Crystal record: LiZrPdAl (F-43m)

The starting structure is a calculated one from the Open Quantum Materials Database.

We optimised the atoms and lattice with plane-wave r2SCAN in VASP, keeping the symmetry. We then ran the hybrid HSE06 (Quantum ESPRESSO) on the result.

Computing times, on virtual CPUs of a shared Intel Xeon server
Method | k-points | One run
r2SCAN (VASP) | 8×8×8 | not given
MS2 (GPAW) | 8×8×8 | 61 s on 2 CPUs
mTASK (VASP) | 8×8×8 | not given
HSE06 (Quantum ESPRESSO) | 4×4×4 | not given
sX-LDA (VASP) | 4×4×4 | not given
RPA@r2SCAN (VASP) | n/a | not given
PBEsol+DMFT (w2dynamics) | 16×16×16 | not given
One run is the wall time to compute the 4-atom cell from scratch, at fixed geometry with those k-points, plus any analysis of its bands, orbitals and charges, which differs between methods. The RPA's time for a cell covers about twenty starts of its program, on the primitive cell and several k-meshes, which count as one run. DMFT's k-points and times are for primitive cells, which can have fewer atoms, and one run covers its bands and all the iterations of its loop.

The HSE06 k-mesh misses a band edge, which was reached by a step of 0.13 eV along the r2SCAN bands. A mobility here is the drift mobility that phonons alone allow, with no impurities, defects or alloy disorder; a Hall mobility can be 0.6 to 2 times that. It is from the Boltzmann equation at the r2SCAN geometry, with bands fitted to a separate HSE06 run and spin–orbit coupling added. The phonons and couplings are PBEsol's, as the program for them takes no meta-GGA. The phonons are adjusted to match the speeds of sound and zone-centre vibrations of r2SCAN (VASP), and PBEsol's permittivity is lowered by a rule tuned to measured ones. In tests with r2SCAN the mobility was 0.7 to 1.2 times the highest measured one for the purest crystals (Si, Ge, GaAs and InP). Across 33 crystals this ratio was typically 1.3, as it was with PBEsol, and between 0.8 and 5 in four cases out of five. A change of under about 10% can be numerical.

The crystal is cubic, F-43m (No. 216), with a = 6.337 Å. Its sites are Li 4a (0, 0, 0); Al 4d (1/4, 1/4, 3/4); Zr 4c (1/4, 1/4, 1/4); Pd 4b (0, 0, 1/2).

At 0 K, r2SCAN finds no imaginary vibration at the zone centre. The RPA's numerical error is about 5 meV per atom in a crystal with a clear gap and 15 in one without, or at times three times that, so it doesn't resolve smaller differences. In RPA@r2SCAN (VASP), at the r2SCAN geometry, this crystal's formation energy from the elements is −0.663 eV/atom.

Method | Band gap (eV) | Formation energy (eV/atom) | Volume per atom (Å³) | Electron mobility at 300 K (mean over directions), in cm²/(V s)
r2SCAN | 0.95 | −0.688 | 15.91 | 70.2
HSE06 | 1.09 | n/a | n/a | n/a

In r2SCAN the gap is indirect; the valence edge is mainly Zr d and Pd p; the conduction edge is mainly Pd d and Zr d. sX-LDA typically makes a semiconductor's gap 0.5 eV too narrow. The hybrid sX-LDA in the program VASP disagrees on the band gap, giving 0.49 eV. Dynamical mean-field theory (PBEsol+DMFT in w2dynamics; U = 5.1 eV and J = 0.7 eV on Pd d) describes the paramagnet at 600 K. Such results depend on U and J, and a gap is typically 0.6 eV off. The paramagnet is an insulator, whose states are 7% Pd d just below the gap and 16% just above. It has a gap of about 0.7 eV and no large unscreened d moment.